Crystal record: Na2In3BrCl4 (C2/m)

Na2In3BrCl4 was derived from Na2Tl3Br5 (C2/m) by replacing Tl by In, then replacing 80% of the Br by Cl in an ordered pattern.

We optimised the atoms and lattice with plane-wave r2SCAN in our DFT code, keeping the symmetry. We then ran the hybrid HSE06 (our DFT code) on the result. For comparison we relaxed it with PBEsol (our DFT code).

Computing times, on virtual CPUs of a shared AMD EPYC server
Method | k-points | One run
r2SCAN (our DFT code) | 6×6×6 | 1.9 min on 1 CPU
PBEsol (our DFT code) | 6×6×6 | 60 s on 1 CPU
mBEEF (VASP) | 6×6×6 | not given
HSE06 (our DFT code) | 3×3×3 | 61 s on 1 CPU
One run is the wall time to compute the 10-atom cell from scratch, at fixed geometry with those k-points, plus any analysis of its bands, orbitals and charges, which differs between methods.

The formation energy's elemental references include the Br2 molecule.

The crystal is monoclinic (C2/m). Its primitive cell in extended XYZ format, in Å:
10
Lattice="0 -4.2438 0 -6.9809 2.1219 0.0799 -1.5443 2.1219 -9.64" pbc="T T T"
Na -6.318 0 -3.88
Na -2.208 0 -5.68
Br -4.263 2.122 -4.78
Cl -7.505 0 -6.355
Cl -1.02 0 -3.205
Cl -3.361 0 -8.155
Cl -5.165 0 -1.405
In 0 0 0
In -3.015 -2.122 -1.939
In -5.51 2.122 -7.622

At 0 K, r2SCAN finds no imaginary vibration at the zone centre, though the machine-learned potential PET-MAD-S 1.6 finds almost no stiffness against one strain. Its r2SCAN energy of mixing from Na2In3Br5 and Na2In3Cl5 in the C2/m structure is −3 meV/atom.

Property | Method and value
Band gap (eV) | r2SCAN gives 2.19, HSE06 gives 2.58, PBEsol gives 1.72
Formation energy (eV/atom) | r2SCAN gives −1.349, PBEsol gives −1.165
Volume per atom (Å³) | r2SCAN gives 28.61, PBEsol gives 27.58
Mean static permittivity | PBEsol gives 23.2
Bulk modulus (GPa) | PBEsol gives 18

In r2SCAN the gap is direct; the valence edge is mainly In s and Cl p; the conduction edge is mainly In p. Local-orbital BLYP in the program SIESTA disagrees on the volume per atom, giving 31.72 Å³.